Computed properties of WTi2S6 (C2/m)

This crystal was built from WV2S6 (C2/m) by replacing V by Ti.

How was it computed?
Structure relaxed by r2SCAN+rVV10 in the program VASP. Also run on that structure: HLE17 (VASP).

Computing times, on virtual CPUs of a shared Intel Xeon server
Method | k-points | One run
r2SCAN+rVV10 (VASP) | 10×5×10 | not given
HLE17 (VASP) | 10×5×10 | not given
PBEsol+DMFT (w2dynamics) | 10×6×10 | 25 min on 8 CPUs
One run is the wall time to compute the 9-atom cell from scratch, at fixed geometry with those k-points, plus any analysis of its bands, orbitals and charges, which differs between methods. DMFT's k-points and times are for primitive cells, which can have fewer atoms, and one run covers its bands and all the iterations of its loop.

A machine-learned potential finds that this structure, once disturbed, distorts and gains at least 20 meV per atom. The formation energy's elemental references include the S8 molecule. HLE17 is the meta-GGA TPSS with its exchange raised by a quarter and its correlation halved, for band gaps. The density of states is a broadened average over interpolated bands, and can be 20% or more from the value at the Fermi level itself.

What does the calculation predict?
Formation energy (eV/atom): r2SCAN+rVV10 gives −1.254
Volume per atom (Å³): r2SCAN+rVV10 gives 19.18
Density of states at E_F (states/eV per atom): r2SCAN+rVV10 gives 0.46, HLE17 gives 0.56

It has no band gap in r2SCAN+rVV10, and the states at the Fermi level are mainly W d, Ti d and S p. Dynamical mean-field theory (PBEsol+DMFT in w2dynamics; U = 3.7 eV and J = 0.57 eV on Ti d; a static U of 3 eV on S p) describes the paramagnet at 600 K. Such results depend on U and J, and some true Mott insulators stay metals. The paramagnet is a Fermi liquid. It has a mass enhancement of 1.0 and no large unscreened d moment.

Where are the atoms?
The crystal is monoclinic (C2/m). Its primitive cell in POSCAR format:
WTi2S6
1.0
0 3.326 0
-2.6475 0 6.6574
7.6215 -1.663 0.4408
S Ti W
6 2 1
Direct
0.1656 0.0856 0.3313
0.8344 0.9144 0.6687
0.1673 0.5748 0.3346
0.8327 0.4252 0.6654
0.5016 0.7549 0.0031
0.4984 0.2451 0.9969
0.3346 0.6688 0.6693
0.6654 0.3312 0.3307
0 0 0